Relaxed structures: Sn2S3

In Sn2S3, every Sn atom was replaced by Si or Pb. Each began in the structure of Sn2S3, and the atoms and the lattice relaxed within its symmetry.

Sn2S3 (C2/m), relaxed in rev-vdW-DF2 (VASP):
{"group": "C2/m", "cell": {"a": 6.706, "b": 3.871, "c": 9.189, "beta": 104.07}, "sites": [["S", "2a", 0, 0, 0], ["S", "4i", 0.2168, 0, 0.6505], ["Sn", "4i", 0.1021, 0.5, 0.8062]]}

Sn2S3 (C2/m), relaxed in BEEF-vdW (VASP):
{"group": "C2/m", "cell": {"a": 6.795, "b": 3.923, "c": 9.833, "beta": 103.39}, "sites": [["S", "2a", 0, 0, 0], ["S", "4i", 0.2241, 0, 0.6735], ["Sn", "4i", 0.1054, 0.5, 0.8168]]}

Sn2S3 (C2/m), relaxed in r2SCAN+rVV10+SOC (our DFT code):
{"group": "C2/m", "cell": {"a": 6.66, "b": 3.845, "c": 9.283, "beta": 103.84}, "sites": [["S", "2a", 0, 0, 0], ["S", "4i", 0.2198, 0, 0.6596], ["Sn", "4i", 0.1035, 0.5, 0.8106]]}

Si2S3 (R-3m), relaxed in BEEF-vdW (VASP):
{"group": "R-3m", "cell": {"a": 3.433, "c": 27.028}, "sites": [["S", "3a", 0, 0, 0], ["S", "6c", 0, 0, 0.2312], ["Si", "6c", 0, 0, 0.3896]]}

Si2S3 (R-3m), relaxed in LDA (CP2K):
{"group": "R-3m", "cell": {"a": 3.375, "c": 25.069}, "sites": [["S", "3a", 0, 0, 0], ["S", "6c", 0, 0, 0.2249], ["Si", "6c", 0, 0, 0.3927]]}

Pb2S3 (C2/m), relaxed in r2SCAN+rVV10 (our DFT code):
{"group": "C2/m", "cell": {"a": 7.507, "b": 4.272, "c": 8.905, "beta": 109.63}, "sites": [["Pb", "4i", 0.2292, 0, 0.7963], ["S", "2a", 0, 0, 0], ["S", "4i", 0.0071, 0.5, 0.3855]]}

Pb2S3 (C2/m), relaxed in rVV10 (our DFT code):
{"group": "C2/m", "cell": {"a": 7.639, "b": 4.352, "c": 9.007, "beta": 108.35}, "sites": [["Pb", "4i", 0.2453, 0, 0.7982], ["S", "2a", 0, 0, 0], ["S", "4i", 0.013, 0.5, 0.6194]]}

Pb2S3 (C2/m), relaxed in rev-vdW-DF2 (VASP):
{"group": "C2/m", "cell": {"a": 7.532, "b": 4.279, "c": 8.946, "beta": 109.29}, "sites": [["Pb", "4i", 0.2353, 0, 0.7976], ["S", "2a", 0, 0, 0], ["S", "4i", 0.0014, 0.5, 0.3835]]}

Pb2S3 (C2/m), relaxed in r2SCAN+rVV10+SOC (our DFT code):
{"group": "C2/m", "cell": {"a": 7.462, "b": 4.252, "c": 8.933, "beta": 109.85}, "sites": [["Pb", "4i", 0.2228, 0, 0.7958], ["S", "2a", 0, 0, 0], ["S", "4i", 0.0136, 0.5, 0.3881]]}

Pb2S3 (C2/m), relaxed in LDA (CP2K):
{"group": "C2/m", "cell": {"a": 7.195, "b": 4.144, "c": 8.867, "beta": 109.76}, "sites": [["Pb", "4i", 0.2275, 0, 0.7965], ["S", "2a", 0, 0, 0], ["S", "4i", 0.0118, 0.5, 0.3854]]}

Pb2S3 (R-3m), held on the lattice of Sn2S3, relaxed in r2SCAN+rVV10 (our DFT code):
{"group": "R-3m", "cell": {"a": 3.845, "c": 27.062}, "sites": [["Pb", "6c", 0, 0, 0.4018], ["S", "3a", 0, 0, 0], ["S", "6c", 0, 0, 0.2096]]}

Pb2S3 (started in R-3m), held on the lattice of Sn2S3, relaxed in rVV10 (our DFT code):
{"group": "C2/m", "cell": {"a": 6.824, "b": 3.941, "c": 9.214, "beta": 104.28}, "sites": [["Pb", "4i", 0.0966, 0.5, 0.7898], ["S", "2a", 0, 0, 0], ["S", "4i", 0.2064, 0, 0.6192]]}

Pb2S3 (R-3m), held on the lattice of Sn2S3, relaxed in BEEF-vdW (VASP):
{"group": "R-3m", "cell": {"a": 3.923, "c": 28.699}, "sites": [["Pb", "6c", 0, 0, 0.4002], ["S", "3a", 0, 0, 0], ["S", "6c", 0, 0, 0.2136]]}

Pb2S3 (R-3m), held on the lattice of Sn2S3, relaxed in r2SCAN+rVV10+SOC (our DFT code):
{"group": "R-3m", "cell": {"a": 3.844, "c": 27.045}, "sites": [["Pb", "6c", 0, 0, 0.4017], ["S", "3a", 0, 0, 0], ["S", "6c", 0, 0, 0.2097]]}

Pb2S3 (R-3m), held on the lattice of Sn2S3, relaxed in LDA (CP2K):
{"group": "R-3m", "cell": {"a": 3.811, "c": 25.747}, "sites": [["Pb", "6c", 0, 0, 0.4032], ["S", "3a", 0, 0, 0], ["S", "6c", 0, 0, 0.2062]]}
